Relaxed structures: Sn3Ge3As8

Hydrostatic pressure was applied to Sn3Ge3As8. The atoms and the lattice relaxed at each pressure.

Sn3Ge3As8 (R-3m), unstable to distortion according to a learned potential, relaxed in r2SCAN:
{"group": "R-3m", "cell": {"a": 7.953, "c": 18.822}, "sites": [["As", "6c", 0, 0, 0.2456], ["As", "18h", 0.0211, 0.5106, 0.7472], ["Ge", "3a", 0, 0, 0], ["Ge", "6c", 0, 0, 0.3773], ["Sn", "9d", 0, 0.5, 0.5]]}

Sn3Ge3As8 (R-3m), at 0.5 GPa, relaxed in r2SCAN:
{"group": "R-3m", "cell": {"a": 7.933, "c": 18.763}, "sites": [["As", "6c", 0, 0, 0.2458], ["As", "18h", 0.0208, 0.5104, 0.7471], ["Ge", "3a", 0, 0, 0], ["Ge", "6c", 0, 0, 0.3775], ["Sn", "9d", 0, 0.5, 0.5]]}

Sn3Ge3As8 (R-3m), at 0.5 GPa, relaxed in PBE:
{"group": "R-3m", "cell": {"a": 8.051, "c": 18.888}, "sites": [["As", "6c", 0, 0, 0.2457], ["As", "18h", 0.0216, 0.5108, 0.7465], ["Ge", "3a", 0, 0, 0], ["Ge", "6c", 0, 0, 0.3783], ["Sn", "9d", 0, 0.5, 0.5]]}

Sn3Ge3As8 (R-3m), at 0.5 GPa, relaxed in r2SCAN+D3(BJ)-ATM:
{"group": "R-3m", "cell": {"a": 7.899, "c": 18.661}, "sites": [["As", "6c", 0, 0, 0.246], ["As", "18h", 0.0204, 0.5102, 0.747], ["Ge", "3a", 0, 0, 0], ["Ge", "6c", 0, 0, 0.3778], ["Sn", "9d", 0, 0.5, 0.5]]}

Sn3Ge3As8 (R-3m), at 1 GPa, relaxed in r2SCAN:
{"group": "R-3m", "cell": {"a": 7.914, "c": 18.708}, "sites": [["As", "6c", 0, 0, 0.2459], ["As", "18h", 0.0206, 0.5103, 0.7471], ["Ge", "3a", 0, 0, 0], ["Ge", "6c", 0, 0, 0.3776], ["Sn", "9d", 0, 0.5, 0.5]]}

Sn3Ge3As8 (R-3m), at 1 GPa, relaxed in PBE:
{"group": "R-3m", "cell": {"a": 8.031, "c": 18.812}, "sites": [["As", "6c", 0, 0, 0.2459], ["As", "18h", 0.0213, 0.5106, 0.7464], ["Ge", "3a", 0, 0, 0], ["Ge", "6c", 0, 0, 0.3786], ["Sn", "9d", 0, 0.5, 0.5]]}

Sn3Ge3As8 (R-3m), at 1 GPa, relaxed in r2SCAN+D3(BJ)-ATM:
{"group": "R-3m", "cell": {"a": 7.881, "c": 18.607}, "sites": [["As", "6c", 0, 0, 0.2461], ["As", "18h", 0.0202, 0.5101, 0.747], ["Ge", "3a", 0, 0, 0], ["Ge", "6c", 0, 0, 0.378], ["Sn", "9d", 0, 0.5, 0.5]]}

Sn3Ge3As8 (R-3m), at 2 GPa, relaxed in r2SCAN:
{"group": "R-3m", "cell": {"a": 7.879, "c": 18.602}, "sites": [["As", "6c", 0, 0, 0.2461], ["As", "18h", 0.0202, 0.5101, 0.747], ["Ge", "3a", 0, 0, 0], ["Ge", "6c", 0, 0, 0.378], ["Sn", "9d", 0, 0.5, 0.5]]}

Sn3Ge3As8 (R-3m), at 2 GPa, relaxed in PBE:
{"group": "R-3m", "cell": {"a": 7.995, "c": 18.667}, "sites": [["As", "6c", 0, 0, 0.2462], ["As", "18h", 0.0208, 0.5104, 0.7462], ["Ge", "3a", 0, 0, 0], ["Ge", "6c", 0, 0, 0.3793], ["Sn", "9d", 0, 0.5, 0.5]]}

Sn3Ge3As8 (R-3m), at 2 GPa, relaxed in r2SCAN+D3(BJ)-ATM:
{"group": "R-3m", "cell": {"a": 7.847, "c": 18.503}, "sites": [["As", "6c", 0, 0, 0.2463], ["As", "18h", 0.0198, 0.5099, 0.7469], ["Ge", "3a", 0, 0, 0], ["Ge", "6c", 0, 0, 0.3783], ["Sn", "9d", 0, 0.5, 0.5]]}
